Relaxed structures: In2Ge2O7

In In2Ge2O7, one In atom in 8 was replaced by Mo, Te or Bi. All runs used one cell of 44 atoms, in which the atoms and the lattice relaxed.

In2Ge2O7 (I41/amd), relaxed in r2SCAN (VASP):
{"group": "I4_1/amd", "origin": 2, "cell": {"a": 6.897, "c": 9.756}, "sites": [["Ge", "8c", 0, 0, 0], ["In", "8d", 0, 0, 0.5], ["O", "4b", 0, 0.25, 0.375], ["O", "8e", 0, 0.25, 0.0786], ["O", "16g", 0.2037, 0.0463, 0.875]]}

In2Ge2O7 (started in I41/amd), relaxed in PBEsol (VASP):
{"group": "Fd-3m", "origin": 2, "cell": {"a": 9.766}, "sites": [["Ge", "16c", 0, 0, 0], ["In", "16d", 0, 0, 0.5], ["O", "8b", 0.125, 0.125, 0.625], ["O", "48f", 0.0795, 0.375, 0.375]]}

In2Ge2O7 (I41/amd), relaxed in SOGGA11 (VASP):
{"group": "I4_1/amd", "origin": 2, "cell": {"a": 6.933, "c": 9.808}, "sites": [["Ge", "8c", 0, 0, 0], ["In", "8d", 0, 0, 0.5], ["O", "4b", 0, 0.25, 0.375], ["O", "8e", 0, 0.25, 0.0779], ["O", "16g", 0.2028, 0.0472, 0.875]]}

Mo substituting for In in In2Ge2O7 (I41/amd), 1 in 8, spin-polarized, relaxed in r2SCAN (VASP):
44
Lattice="-4.9184 0.0276 4.9044 -4.8614 -0.035 -4.8476 -0.0073 -9.7253 -0.0624" pbc="T T T"
O -4.899 -2.106 -4.679
O -4.974 -9.633 -2.897
O -4.38 -7.173 -2.601
O -2.537 -9.267 -2.388
O -2.498 -2.441 -2.408
O -5.489 -2.234 -2.197
O -4.751 -4.694 -2.093
Ge -3.594 -6.021 -1.35
In -6.109 -8.523 -1.248
In -8.493 -6.109 -1.241
Ge -6.105 -3.66 -1.216
In -3.717 -1.211 -1.192
Ge -8.616 -1.3 -1.083
O -2.291 -7.14 -0.609
O -7.459 -2.627 -0.34
O -6.721 -5.087 -0.236
O -4.764 -6.887 -0.11
O -2.863 -4.759 -0.133
O -2.027 -9.6 0.048
O -9.712 -4.88 -0.025
O -4.988 -2.924 0.112
O -4.924 -0.023 0.073
O -7.83 -0.148 0.168
O -7.244 -7.414 0.401
O -2.569 -2.297 0.488
Ge -6.03 -6.133 1.115
In -1.207 -6.046 1.116
Ge -8.568 -8.509 1.205
In -3.678 -8.506 1.176
Mo -8.564 -3.647 1.236
Ge -3.674 -3.643 1.207
In -6.142 -1.24 1.299
Ge -1.318 -1.153 1.299
O -4.78 -4.988 1.927
O -7.311 -5.215 2.247
O -5.329 -7.411 2.305
O -2.424 -7.263 2.342
O -2.361 -4.362 2.303
O -4.486 -2.527 2.548
O -2.584 -0.399 2.525
O -5.058 -0.146 3.024
Ge -6.137 -8.492 3.628
In -6.133 -3.629 3.66
O -4.818 -7.744 4.741

Mo substituting for In in In2Ge2O7 (I41/amd), 1 in 8, spin-polarized, relaxed in PBEsol (VASP):
44
Lattice="-4.9149 0.0283 4.9005 -4.8748 -0.0463 -4.8606 -0.018 -9.7374 -0.0745" pbc="T T T"
O -4.891 -2.14 -4.683
O -4.988 -9.664 -2.915
O -4.413 -7.201 -2.607
O -2.545 -9.304 -2.414
O -2.524 -2.468 -2.438
O -5.486 -2.258 -2.223
O -4.76 -4.698 -2.129
Ge -3.615 -6.034 -1.366
In -6.126 -8.542 -1.27
In -8.509 -6.122 -1.264
Ge -6.117 -3.673 -1.233
In -3.726 -1.224 -1.202
Ge -8.62 -1.312 -1.099
O -2.313 -7.159 -0.622
O -7.475 -2.648 -0.336
O -6.749 -5.088 -0.243
O -4.783 -6.895 -0.12
O -2.866 -4.779 -0.139
O -2.041 -9.616 0.031
O -9.711 -4.878 -0.027
O -4.989 -2.922 0.092
O -7.822 -0.145 0.142
O -4.924 -0.024 0.065
O -7.265 -7.42 0.376
O -2.556 -2.314 0.458
Ge -6.046 -6.141 1.103
In -1.216 -6.064 1.095
Ge -8.584 -8.528 1.18
In -3.689 -8.519 1.16
Mo -8.575 -3.659 1.218
Ge -3.68 -3.65 1.198
In -6.144 -1.236 1.301
Ge -1.314 -1.159 1.292
O -4.804 -4.986 1.937
O -7.343 -5.206 2.218
O -5.337 -7.421 2.289
O -2.436 -7.276 2.33
O -2.371 -4.378 2.303
O -4.494 -2.521 2.535
O -2.577 -0.405 2.516
O -5.047 -0.141 3.018
Ge -6.146 -8.504 3.611
In -6.137 -3.636 3.648
O -4.833 -7.733 4.734

Mo substituting for In in In2Ge2O7 (I41/amd), 1 in 8, spin-polarized, relaxed in SOGGA11 (VASP):
44
Lattice="-4.9452 0.037 4.9268 -4.8898 -0.0405 -4.8716 -0.0035 -9.7706 -0.0772" pbc="T T T"
O -4.916 -2.124 -4.699
O -4.99 -9.695 -2.933
O -4.394 -7.223 -2.611
O -2.536 -9.317 -2.426
O -2.538 -2.476 -2.438
O -5.532 -2.261 -2.224
O -4.771 -4.714 -2.122
Ge -3.607 -6.047 -1.372
In -6.14 -8.562 -1.267
In -8.527 -6.127 -1.257
Ge -6.138 -3.677 -1.229
In -3.749 -1.226 -1.201
Ge -8.669 -1.307 -1.086
O -2.31 -7.183 -0.638
O -7.506 -2.64 -0.335
O -6.744 -5.092 -0.233
O -4.79 -6.899 -0.119
O -2.881 -4.794 -0.132
O -2.025 -9.653 0.029
O -9.739 -4.878 -0.019
O -5.001 -2.939 0.091
O -4.954 -0.02 0.077
O -7.883 -0.131 0.154
O -7.29 -7.429 0.398
O -2.57 -2.319 0.487
Ge -6.057 -6.156 1.108
In -1.201 -6.078 1.102
Ge -8.613 -8.544 1.196
In -3.695 -8.542 1.168
Mo -8.611 -3.658 1.235
Ge -3.693 -3.657 1.207
In -6.185 -1.235 1.312
Ge -1.33 -1.157 1.306
O -4.816 -4.994 1.927
O -7.36 -5.23 2.242
O -5.365 -7.431 2.308
O -2.433 -7.293 2.337
O -2.385 -4.374 2.323
O -4.506 -2.52 2.546
O -2.596 -0.414 2.533
O -5.077 -0.13 3.052
Ge -6.168 -8.523 3.632
In -6.166 -3.638 3.67
O -4.854 -7.766 4.763

Te substituting for In in In2Ge2O7 (I41/amd), 1 in 8, relaxed in r2SCAN (VASP):
44
Lattice="-4.9024 -0.0002 4.9025 -4.934 -0.0124 -4.9342 -0.0127 -9.8465 -0.0122" pbc="T T T"
O -4.892 -5.032 -4.883
O -4.933 -1.865 -4.922
Ge -3.772 -8.569 -3.76
Ge -6.161 -1.203 -3.691
Te -3.511 -3.967 -3.502
O -5.031 -9.74 -2.982
O -4.534 -7.282 -2.556
O -2.553 -9.412 -2.541
O -2.535 -5.42 -2.526
O -7.315 -4.513 -2.405
O -2.366 -2.543 -2.357
O -5.378 -2.345 -2.398
O -4.783 -4.767 -1.932
Ge -1.318 -8.682 -1.306
In -6.205 -8.612 -1.298
In -3.727 -1.242 -1.258
Ge -3.746 -6.191 -1.214
Ge -6.134 -3.587 -1.22
Ge -8.605 -1.204 -1.249
In -1.022 -3.493 -1.014
O -2.547 -7.444 -0.558
O -7.312 -2.347 -0.465
O -4.984 -9.838 -0.07
O -7.895 -9.743 -0.114
O -0.093 -7.864 -0.084
O -5.012 -6.915 -0.101
O -2.071 -0.051 -0.057
O -2.91 -5.002 0.03
O -6.845 -4.769 0.127
O -4.863 -2.895 0.052
O -7.468 -7.285 0.378
O -2.366 -2.542 0.543
In -1.347 -6.249 1.094
In -3.712 -8.748 1.203
Ge -6.126 -6.193 1.165
In -6.189 -1.228 1.182
Ge -3.638 -3.729 1.277
O -4.882 -5.005 2.002
O -5.469 -7.447 2.363
O -2.533 -7.436 2.379
O -2.508 -0.457 2.406
O -4.367 -2.546 2.551
O -4.972 -0.053 2.843
In -3.818 -6.252 3.567

Te substituting for In in In2Ge2O7 (I41/amd), 1 in 8, relaxed in PBEsol (VASP):
44
Lattice="-4.9025 -0.0002 4.9025 -4.9398 -0.0197 -4.9398 -0.0198 -9.8514 -0.0195" pbc="T T T"
O -4.905 -5.028 -4.895
O -4.935 -1.909 -4.924
Ge -3.776 -8.584 -3.765
Ge -6.169 -1.216 -3.701
Te -3.546 -3.935 -3.535
O -5.028 -9.771 -2.979
O -4.552 -7.304 -2.555
O -2.553 -9.426 -2.542
O -2.544 -5.418 -2.533
O -7.334 -4.532 -2.422
O -2.383 -2.525 -2.373
O -5.372 -2.378 -2.421
O -4.806 -4.787 -1.952
Ge -1.318 -8.682 -1.307
In -6.212 -8.617 -1.301
Ge -8.614 -1.217 -1.256
In -3.73 -1.236 -1.262
Ge -3.75 -6.194 -1.225
Ge -6.143 -3.608 -1.23
In -1.052 -3.512 -1.043
O -2.548 -7.445 -0.547
O -7.335 -2.379 -0.459
O -7.892 -9.772 -0.114
O -4.987 -9.843 -0.074
O -0.091 -7.856 -0.081
O -5.007 -6.929 -0.095
O -2.07 -0.048 -0.051
O -2.903 -4.995 0.015
O -4.876 -2.89 0.038
O -6.865 -4.788 0.106
O -7.468 -7.305 0.361
O -2.379 -2.535 0.52
In -1.348 -6.248 1.095
In -3.718 -8.74 1.197
Ge -6.138 -6.194 1.163
In -6.181 -1.232 1.181
Ge -3.647 -3.73 1.266
O -4.898 -4.996 2.011
O -5.46 -7.446 2.365
O -2.534 -7.438 2.379
O -2.499 -0.454 2.414
O -4.392 -2.537 2.535
O -4.964 -0.049 2.843
In -3.816 -6.248 3.566

Te substituting for In in In2Ge2O7 (I41/amd), 1 in 8, relaxed in SOGGA11 (VASP):
44
Lattice="-4.928 -0.0159 4.9285 -4.9654 -0.001 -4.9659 -0.017 -9.921 0.0149" pbc="T T T"
O -4.898 -5.057 -4.872
O -4.944 -1.851 -4.926
Ge -3.82 -8.598 -3.779
Ge -6.178 -1.185 -3.703
O -5.114 -9.742 -3.035
O -2.599 -9.44 -2.555
O -4.569 -7.302 -2.576
O -7.313 -4.534 -2.418
O -5.394 -2.329 -2.385
O -4.777 -4.764 -1.922
Ge -1.36 -8.75 -1.318
In -6.203 -8.67 -1.332
Ge -3.773 -6.218 -1.214
Ge -6.154 -3.59 -1.212
In -3.707 -1.424 -1.056
O -2.583 -7.5 -0.571
O -7.355 -2.361 -0.46
O -7.97 -9.81 -0.111
O -5.06 -6.935 -0.115
O -2.089 -0.061 -0.074
O -5.012 -0.008 -0.075
O -2.931 -5.046 0.051
O -4.891 -2.96 0.101
O -6.877 -4.791 0.152
O -7.525 -7.337 0.383
O -2.37 -2.562 0.56
In -1.377 -6.312 1.084
In -3.752 -8.849 1.247
Ge -6.169 -6.241 1.17
In -6.381 -1.128 1.167
Ge -3.63 -3.796 1.328
Te -8.441 -4.007 1.426
O -4.897 -5.066 2.038
O -5.519 -7.534 2.356
O -2.554 -7.504 2.4
O -7.465 -5.478 2.406
O -2.53 -0.486 2.415
O -7.282 -2.591 2.566
O -4.333 -2.608 2.603
O -5.027 -0.088 2.857
In -3.882 -6.361 3.604
Ge -3.697 -1.22 3.695
In -5.888 -3.523 3.912
O -5.041 -7.938 4.832

Bi substituting for In in In2Ge2O7 (I41/amd), 1 in 8, relaxed in r2SCAN (VASP):
{"group": "P2/m", "cell": {"a": 6.928, "b": 6.94, "c": 9.807, "beta": 90.09}, "sites": [["Bi", "1c", 0, 0, 0.5], ["Ge", "1a", 0, 0, 0], ["Ge", "1d", 0.5, 0, 0], ["Ge", "1f", 0, 0.5, 0.5], ["Ge", "1h", 0.5, 0.5, 0.5], ["Ge", "4o", 0.2508, 0.2517, 0.2482], ["In", "1b", 0, 0.5, 0], ["In", "1e", 0.5, 0.5, 0], ["In", "1g", 0.5, 0, 0.5], ["In", "4o", 0.255, 0.2518, 0.7531], ["O", "2m", 0.2502, 0, 0.9251], ["O", "2m", 0.2558, 0, 0.3234], ["O", "2m", 0.2703, 0, 0.6367], ["O", "2n", 0.2498, 0.5, 0.8762], ["O", "2n", 0.2505, 0.5, 0.5798], ["O", "2n", 0.2513, 0.5, 0.1682], ["O", "4o", 0.0452, 0.2035, 0.1253], ["O", "4o", 0.0473, 0.3022, 0.372], ["O", "4o", 0.4502, 0.2985, 0.3754], ["O", "4o", 0.4552, 0.2048, 0.1246]]}

Bi substituting for In in In2Ge2O7 (I41/amd), 1 in 8, relaxed in PBEsol (VASP):
{"group": "P2/m", "cell": {"a": 6.936, "b": 6.947, "c": 9.816, "beta": 90.06}, "sites": [["Bi", "1c", 0, 0, 0.5], ["Ge", "1a", 0, 0, 0], ["Ge", "1d", 0.5, 0, 0], ["Ge", "1f", 0, 0.5, 0.5], ["Ge", "1h", 0.5, 0.5, 0.5], ["Ge", "4o", 0.2505, 0.2517, 0.2483], ["In", "1b", 0, 0.5, 0], ["In", "1e", 0.5, 0.5, 0], ["In", "1g", 0.5, 0, 0.5], ["In", "4o", 0.2554, 0.2518, 0.753], ["O", "2m", 0.2503, 0, 0.9242], ["O", "2m", 0.2552, 0, 0.3243], ["O", "2m", 0.2698, 0, 0.6364], ["O", "2n", 0.2499, 0.5, 0.8762], ["O", "2n", 0.2505, 0.5, 0.5808], ["O", "2n", 0.2511, 0.5, 0.1674], ["O", "4o", 0.044, 0.2043, 0.1254], ["O", "4o", 0.0466, 0.3013, 0.3722], ["O", "4o", 0.4509, 0.2975, 0.3755], ["O", "4o", 0.4558, 0.2056, 0.1246]]}

Bi substituting for In in In2Ge2O7 (I41/amd), 1 in 8, relaxed in SOGGA11 (VASP):
{"group": "P2/m", "cell": {"a": 6.96, "b": 6.975, "c": 9.856, "beta": 90.1}, "sites": [["Bi", "1c", 0, 0, 0.5], ["Ge", "1a", 0, 0, 0], ["Ge", "1d", 0.5, 0, 0], ["Ge", "1f", 0, 0.5, 0.5], ["Ge", "1h", 0.5, 0.5, 0.5], ["Ge", "4o", 0.2504, 0.2518, 0.2487], ["In", "1b", 0, 0.5, 0], ["In", "1e", 0.5, 0.5, 0], ["In", "1g", 0.5, 0, 0.5], ["In", "4o", 0.2554, 0.2517, 0.7529], ["O", "2m", 0.2503, 0, 0.9255], ["O", "2m", 0.2549, 0, 0.3231], ["O", "2m", 0.2691, 0, 0.636], ["O", "2n", 0.2498, 0.5, 0.8761], ["O", "2n", 0.2505, 0.5, 0.5789], ["O", "2n", 0.251, 0.5, 0.1695], ["O", "4o", 0.0459, 0.2027, 0.1253], ["O", "4o", 0.048, 0.3025, 0.3725], ["O", "4o", 0.4497, 0.2991, 0.3754], ["O", "4o", 0.4538, 0.2039, 0.1246]]}
